Nb3V4Sn2 (P-3m1)

The starting structure is a calculated one from the Alexandria database (agm003342822).

Method
Our DFT code relaxed the cell in r2SCAN, with our DFT code's soft PAW datasets, plane waves to 500 eV, Gaussian smearing of 0.1 eV. That geometry also served for the hybrid HSE06 (our DFT code). A copy was also relaxed with PBEsol (our DFT code) and the machine-learned potential PET-MAD-S 1.6.

Computing times, on virtual CPUs of a shared AMD EPYC server
Method | k-points | One run
r2SCAN (our DFT code) | 9×9×4 | 53 s on 1 CPU
r2SCAN (VASP) | 9×9×4 | not given
PBEsol (our DFT code) | 9×9×4 | 36 s on 1 CPU
r2SCAN+SOC (our DFT code) | 9×9×4 | 59 s on 2 CPUs
HSE06 (our DFT code) | 9×9×4 | 63 s on 8 CPUs
PET-MAD-S 1.6 | n/a | under 1 s on 1 CPU
One run is the wall time to compute the 9-atom cell from scratch, at fixed geometry with those k-points, plus any analysis of its bands, orbitals and charges, which differs between methods.

HSE06 tends to make a metal's bands too wide and its moments too large, so a GGA is often nearer to measurement. The density of states is a broadened average over interpolated bands, and can be 20% or more from the value at the Fermi level itself.

Structure
Trigonal, P-3m1 (No. 164), with a = 4.523 Å, c = 8.342 Å
V 2c (0, 0, 0.352), 2d (2/3, 1/3, 0.102)
Nb 1a (0, 0, 0), 2d (2/3, 1/3, 0.427)
Sn 2d (1/3, 2/3, 0.223)

Stability
At 0 K, PBEsol finds no imaginary vibration at the zone centre.

Properties
Property | r2SCAN | HSE06 | PBEsol | PET-MAD-S 1.6
Formation energy (eV/atom) | −0.077 | n/a | −0.077 | −0.090
Volume per atom (Å³) | 16.42 | n/a | 16.05 | 16.48
Bulk modulus (GPa) | n/a | n/a | 175 | 142
Density of states at E_F (states/eV per atom) | 1.05 | 0.81 | 1.12 | n/a
Shear modulus (GPa) | n/a | n/a | 57 | 54
Debye temperature from elasticity (K) | n/a | n/a | 349 | 339
Highest phonon at Γ (cm⁻¹) | n/a | n/a | 281 | 266

It has no band gap in r2SCAN, and the states at the Fermi level are mainly V d. It has none in HSE06 either.